Trigonal BaZrPCl from first principles

This crystal was modelled from BaHfPCl (R3m; itself made from LaSe by substitution) by replacing Hf by Zr.

Structure relaxed by PBEsol in the program VASP. Relaxed separately: the machine-learned potential PET-OMat-S.

Computing times, on virtual CPUs of a shared server
Method | k-points | One run
PBEsol (VASP) | 10×10×10 | 1.9 min on 1 CPU
PET-OMat-S | n/a | under 1 s on 1 CPU
One run is the wall time to compute the 4-atom cell from scratch, at fixed geometry with those k-points, plus any analysis of its bands, orbitals and charges, which differs between methods.

The density of states is a broadened average over interpolated bands, and can be 20% or more from the value at the Fermi level itself. The formation energy's elemental references include orthorhombic P. The Fermi velocity is from interpolated bands, which at times puts it 10 to 20% too low.

The crystal is trigonal (R3m). Its primitive cell in JSON:
{"lattice_angstrom": [[1.9755, 3.4216, 0.0], [-1.9755, 3.4216, 0.0], [0.0, -2.2811, 7.2233]], "species": ["P", "Cl", "Ba", "Zr"], "fractional": [[0.2674, 0.2674, 0.8022], [0.7344, 0.7344, 0.2033], [0.5099, 0.5099, 0.5298], [0.9882, 0.9882, 0.9647]]}

Property | PBEsol | PET-OMat-S
Formation energy (eV/atom) | −1.320 | −1.329
Volume per atom (Å³) | 24.41 | 25.81
Bulk modulus (GPa) | n/a | 43
Density of states at E_F (states/eV per atom) | 0.42 | n/a
Mean Fermi velocity (10⁵ m/s) | 3.0 | n/a

It has no band gap in PBEsol, and the states at the Fermi level are mainly Zr d.

At 0 K, PET-OMat-S finds it unstable, with imaginary vibration in a supercell of 16 atoms (down to 56i cm⁻¹).